Trigonal BaHfTe3 from first principles

This crystal was built from BaHfS3 (R-3c) by replacing S by Te.

Our DFT code relaxed the cell in HSE06, with our DFT code's soft PAW datasets, plane waves to 420 eV, Gaussian smearing of 0.02 eV. That geometry also served for r2SCAN+SOC (our DFT code). A copy was also relaxed with r2SCAN (our DFT code) and the machine-learned potential MACE-MPA-0.

Computing times, on virtual CPUs of a shared AMD EPYC server
Method | k-points | One run
HSE06 (our DFT code) | 4×4×4 | 76 s on 4 CPUs
HSE06 (VASP) | 3×3×3 | not given
r2SCAN (our DFT code) | 4×4×4 | 57 s on 1 CPU
r2SCAN+SOC (our DFT code) | 4×4×4 | 72 s on 2 CPUs
SCAN+rVV10 (VASP) | 4×4×4 | not given
SOGGA11-X (VASP) | 3×3×3 | not given
MACE-MPA-0 | n/a | under 1 s on 1 CPU
One run is the wall time to compute the 10-atom cell from scratch, at fixed geometry with those k-points, plus any analysis of its bands, orbitals and charges, which differs between methods. Semilocal runs correct the energies, forces and stresses of HSE06 (VASP) for a coarse k-mesh, and a single run's time leaves them out.

A machine-learned potential finds that this structure, once disturbed, distorts and gains at least 20 meV per atom.

The crystal is trigonal, R-3c (No. 167, hexagonal axes), with a = 8.052 Å, c = 18.646 Å. Its sites are Te 18e (0, 0.4242, 1/4); Ba 6a (0, 0, 1/4); Hf 6b (0, 0, 0). Hf has 6 Te at 2.86 Å.

Property | Method and value
Band gap (eV) | HSE06 gives 0.54, r2SCAN gives 0.33, r2SCAN+SOC gives 0.07
Formation energy (eV/atom) | HSE06 gives −1.314, r2SCAN gives −1.343, MACE-MPA-0 gives −1.134
Volume per atom (Å³) | HSE06 gives 34.90, r2SCAN gives 35.14, MACE-MPA-0 gives 34.96
Bulk modulus (GPa) | MACE-MPA-0 gives 46
Harmonic-mean electron mass (m_e) | r2SCAN gives 0.173
Harmonic-mean hole mass (m_e) | r2SCAN gives 0.13
Highest TO phonon at Γ (cm⁻¹) | MACE-MPA-0 gives 161

In HSE06 the gap is direct; the valence edge is mainly Te p; the conduction edge is mainly Hf d. SOGGA11-X typically makes a semiconductor's gap 1.6 eV too wide. The hybrid SOGGA11-X in the program VASP disagrees on the band gap, giving 1.82 eV.

At 0 K, PBEsol in our DFT code finds it unstable, with imaginary vibration at the zone centre (down to 52i cm⁻¹).